Relaxed structures: V2Al3

The amount of Ge in V2Al3 was varied, by putting it in place of one Al atom (14-fold site) in cells of 30, 15 and 10 atoms. In each cell the atoms and the lattice relaxed.

V2Al3 (C2/m), relaxed in PBEsol (our DFT code):
{"group": "C2/m", "cell": {"a": 9.146, "b": 3.346, "c": 6.432, "beta": 133.69}, "sites": [["Al", "2a", 0, 0, 0], ["Al", "4i", 0.1841, 0, 0.7779], ["V", "4i", 0.1121, 0.5, 0.3899]]}

V2Al3 (C2/m), relaxed in optPBE-vdW (VASP):
{"group": "C2/m", "cell": {"a": 9.216, "b": 3.405, "c": 6.466, "beta": 133.61}, "sites": [["Al", "2a", 0, 0, 0], ["Al", "4i", 0.1848, 0, 0.7789], ["V", "4i", 0.1113, 0.5, 0.3885]]}

V2Al3 (C2/m), relaxed in HSE06 (our DFT code):
{"group": "C2/m", "cell": {"a": 9.137, "b": 3.366, "c": 6.41, "beta": 133.72}, "sites": [["Al", "2a", 0, 0, 0], ["Al", "4i", 0.184, 0, 0.7773], ["V", "4i", 0.1125, 0.5, 0.3867]]}

Ge substituting for Al (14-fold site) in V2Al3 (C2/m), 5.56% Ge, relaxed in r2SCAN (our DFT code):
30
Lattice="0.1345 5.0855 4.6294 0.1345 -5.0855 4.6294 9.1094 0 -0.009" pbc="T T T"
Al 6.442 0.018 1.011
V 8.396 -1.695 1.753
V 3.849 0.013 1.79
V 8.37 1.706 1.804
V 5.4 -1.695 2.813
V 0.842 -0.003 2.82
V 5.435 1.719 2.845
Al 7.355 -3.354 3.598
Al 2.796 -1.695 3.598
Al 7.355 -0.036 3.598
Al 2.797 1.683 3.61
Ge 7.372 3.39 3.601
Al 0.15 -5.047 4.641
Al 4.686 -3.388 4.612
Al 0.147 -1.695 4.638
Al 4.686 -0.002 4.612
Al 0.15 1.656 4.641
Al 4.642 3.39 4.637
Al 6.562 -1.695 5.615
Al 6.576 1.677 5.64
Al 2.025 3.39 5.629
Al 2.029 -3.372 5.658
Al 2.029 -0.018 5.658
V 3.983 -1.695 6.425
V 8.505 -0.011 6.434
V 3.984 1.682 6.42
V 0.976 1.698 7.449
V 0.97 -1.695 7.494
V 5.57 -0.024 7.474
Al 2.932 0.012 8.239

Ge substituting for Al (14-fold site) in V2Al3 (C2/m), 5.56% Ge, relaxed in PBEsol (our DFT code):
30
Lattice="0.1363 5.036 4.6422 0.1363 -5.036 4.6422 9.106 0 -0.0054" pbc="T T T"
Al 6.443 0.016 1.023
V 8.397 -1.679 1.768
V 3.851 0.012 1.807
V 8.371 1.689 1.82
V 5.397 -1.679 2.815
V 0.84 -0.003 2.821
V 5.434 1.704 2.848
Al 7.351 -3.322 3.601
Al 2.792 -1.679 3.6
Al 7.351 -0.035 3.601
Al 2.794 1.667 3.611
Ge 7.365 3.357 3.596
Al 4.685 -3.355 4.627
Al 4.685 -0.002 4.627
Al 0.148 -4.997 4.653
Al 0.15 -1.679 4.651
Al 0.148 1.64 4.653
Al 4.644 3.357 4.654
Al 6.567 -1.679 5.642
Al 2.034 -3.341 5.686
Al 2.034 -0.017 5.686
Al 6.579 1.663 5.666
Al 2.028 3.357 5.656
V 3.987 1.666 6.449
V 3.989 -1.679 6.454
V 8.508 -0.01 6.462
V 0.97 -1.679 7.508
V 5.57 -0.025 7.49
V 0.976 1.682 7.463
Al 2.93 0.012 8.254

Ge substituting for Al (14-fold site) in V2Al3 (C2/m), 5.56% Ge, relaxed in optPBE-vdW (VASP):
30
Lattice="0.1449 5.1229 4.6768 0.1449 -5.1229 4.6768 9.1807 0 0.0094" pbc="T T T"
Al 6.496 0.018 1.043
V 8.469 -1.708 1.795
V 3.886 0.013 1.82
V 8.444 1.716 1.836
V 5.448 -1.708 2.853
V 0.852 -0.002 2.851
V 5.478 1.733 2.883
Al 7.418 -3.385 3.647
Al 2.822 -1.708 3.635
Al 7.418 -0.03 3.647
Al 2.823 1.696 3.645
Ge 7.432 3.415 3.638
Al 0.164 -5.087 4.69
Al 4.731 -3.415 4.669
Al 0.158 -1.708 4.684
Al 4.731 0 4.669
Al 0.164 1.672 4.69
Al 4.681 3.415 4.696
Al 2.059 -3.399 5.726
Al 6.627 -1.708 5.684
Al 2.059 -0.017 5.726
Al 6.641 1.69 5.72
Al 2.055 3.415 5.7
V 4.029 -1.708 6.499
V 8.589 -0.008 6.512
V 4.031 1.695 6.497
V 0.997 1.71 7.528
V 0.995 -1.708 7.566
V 5.623 -0.025 7.559
Al 2.968 0.012 8.321

Ge substituting for Al (14-fold site) in V2Al3 (C2/m), 5.56% Ge, relaxed in HSE06 (our DFT code):
30
Lattice="0.1365 5.0656 4.6233 0.1365 -5.0656 4.6233 9.0982 0 -0.0047" pbc="T T T"
Al 6.438 0.02 1.025
V 8.406 -1.689 1.754
V 3.871 0.014 1.784
V 8.386 1.698 1.799
V 5.374 -1.689 2.818
V 0.816 -0.002 2.825
V 5.404 1.712 2.848
Al 7.343 -3.343 3.586
Al 2.789 -1.689 3.582
Al 7.343 -0.034 3.586
Al 2.793 1.679 3.595
Ge 7.358 3.377 3.592
Al 0.152 -5.033 4.635
Al 4.682 -3.375 4.607
Al 0.148 -1.689 4.631
Al 4.682 -0.002 4.607
Al 0.152 1.656 4.635
Al 4.643 3.377 4.635
Al 6.563 -1.689 5.626
Al 6.574 1.669 5.648
Al 2.03 3.377 5.636
Al 2.034 -3.362 5.662
Al 2.034 -0.015 5.662
V 4.005 -1.689 6.41
V 8.522 -0.009 6.422
V 4.007 1.675 6.407
V 0.953 1.69 7.448
V 0.95 -1.689 7.485
V 5.541 -0.023 7.471
Al 2.929 0.009 8.218

Ge substituting for Al (14-fold site) in V2Al3 (C2/m), 11.1% Ge, relaxed in r2SCAN (our DFT code):
15
Lattice="-4.3947 0 4.6106 4.6715 0 4.6106 4.5331 5.1155 0" pbc="T T T"
Al 1.879 1.705 1.026
V 3.823 3.41 1.756
V 0.84 3.41 2.84
V 5.416 5.089 2.831
Al 2.793 1.729 3.594
Al 2.793 5.092 3.594
Al 4.684 0.033 4.611
Al 0.151 1.672 4.611
Al 4.64 3.41 4.631
Al 2.018 0 5.636
Al 2.002 3.41 5.581
V -0.598 0.003 6.408
V 3.936 1.703 6.408
V 1.021 1.732 7.441
Ge 2.943 3.41 8.192

Ge substituting for Al (14-fold site) in V2Al3 (C2/m), 11.1% Ge, relaxed in PBEsol (our DFT code):
15
Lattice="-4.3945 0 4.6287 4.6702 0 4.6276 4.5324 5.0588 -0.0006" pbc="T T T"
Al 1.882 1.687 1.037
V 3.828 3.373 1.773
V 0.839 3.373 2.842
V 5.414 5.03 2.833
Al 2.789 1.709 3.598
Al 2.789 5.036 3.598
Al 4.677 0.034 4.627
Al 0.145 1.652 4.628
Al 4.642 3.373 4.652
Al 2.004 3.373 5.611
Al 2.02 0 5.665
V -0.595 0.002 6.444
V 3.937 1.684 6.443
V 1.019 1.715 7.461
Ge 2.938 3.373 8.206

Ge substituting for Al (14-fold site) in V2Al3 (C2/m), 11.1% Ge, relaxed in optPBE-vdW (VASP):
15
Lattice="-4.4225 0 4.6539 4.7189 0 4.6708 4.5707 5.151 0.0084" pbc="T T T"
Al 1.898 1.717 1.05
V 3.861 3.434 1.789
V 0.857 3.434 2.87
V 5.461 5.124 2.871
Al 2.821 1.735 3.634
Al 2.821 5.133 3.634
Al 4.734 0.033 4.673
Al 0.163 1.684 4.664
Al 4.68 3.434 4.693
Al 2.03 3.434 5.649
Al 2.046 0 5.712
V -0.586 0.005 6.477
V 3.985 1.712 6.486
V 1.038 1.744 7.525
Ge 2.98 3.434 8.275

Ge substituting for Al (14-fold site) in V2Al3 (C2/m), 11.1% Ge, relaxed in HSE06 (our DFT code):
15
Lattice="-4.3889 0 4.5981 4.6665 0 4.5991 4.5277 5.0996 0.0005" pbc="T T T"
Al 1.883 1.695 1.032
V 3.842 3.4 1.743
V 0.816 3.4 2.837
V 5.379 5.075 2.83
Al 2.784 1.724 3.575
Al 2.784 5.075 3.575
Al 4.68 0.03 4.597
Al 0.152 1.67 4.597
Al 4.636 3.4 4.619
Al 2.022 0.005 5.631
Al 2.01 3.4 5.582
V -0.566 0.005 6.384
V 3.962 1.695 6.384
V 0.99 1.725 7.428
Ge 2.93 3.4 8.168

Ge substituting for Al (14-fold site) in V2Al3 (C2/m), 16.7% Ge, relaxed in r2SCAN (our DFT code):
10
Lattice="-4.5127 -1.714 -0.0021 -0.1399 1.7139 -4.5967 -0.0001 -6.856 -0.0002" pbc="T T T"
Al -0.164 -5.123 -4.569
Al -2.786 -5.131 -3.561
Al -2.799 -1.722 -3.631
V -0.881 -3.412 -2.815
V -0.872 -0.017 -2.832
V -3.771 -6.888 -1.784
V -3.772 -3.396 -1.749
Al -1.865 -5.149 -1.004
Ge -1.857 -1.709 -1.038
Al -4.497 -5.163 -0.011

Ge substituting for Al (14-fold site) in V2Al3 (C2/m), 16.7% Ge, relaxed in PBEsol (our DFT code):
10
Lattice="-4.5135 -1.6932 -0.0003 -0.138 1.6928 -4.6171 -0.0001 -6.7729 -0.0006" pbc="T T T"
Al -0.164 -5.059 -4.586
Al -2.783 -5.07 -3.567
Al -2.795 -1.701 -3.64
V -0.876 -3.37 -2.813
V -0.864 -0.017 -2.831
V -3.772 -6.807 -1.802
V -3.774 -3.353 -1.762
Ge -1.859 -1.686 -1.06
Al -1.868 -5.088 -1.017
Al -4.504 -5.102 -0.011

Ge substituting for Al (14-fold site) in V2Al3 (C2/m), 16.7% Ge, relaxed in optPBE-vdW (VASP):
10
Lattice="-4.5528 -1.7246 -0.0107 -0.1497 1.7239 -4.6538 -0.0001 -6.898 -0.0008" pbc="T T T"
Al -0.177 -5.151 -4.623
Al -2.83 -1.734 -3.679
Al -2.817 -5.161 -3.598
V -0.878 -0.016 -2.867
V -0.892 -3.435 -2.849
V -3.81 -6.93 -1.82
V -3.81 -3.416 -1.777
Ge -1.878 -1.718 -1.068
Al -1.885 -5.182 -1.026
Al -4.537 -5.199 -0.02

Ge substituting for Al (14-fold site) in V2Al3 (C2/m), 16.7% Ge, relaxed in HSE06 (our DFT code):
10
Lattice="-4.5051 -1.7087 -0.0012 -0.139 1.7092 -4.5834 0 -6.8351 0.0007" pbc="T T T"
Al -0.16 -5.107 -4.559
Al -2.786 -1.72 -3.606
Al -2.773 -5.109 -3.539
V -0.85 -3.403 -2.812
V -0.847 -0.017 -2.833
V -3.79 -6.863 -1.778
V -3.791 -3.387 -1.737
Al -1.867 -5.134 -1.011
Ge -1.867 -1.705 -1.032
Al -4.49 -5.147 -0.013
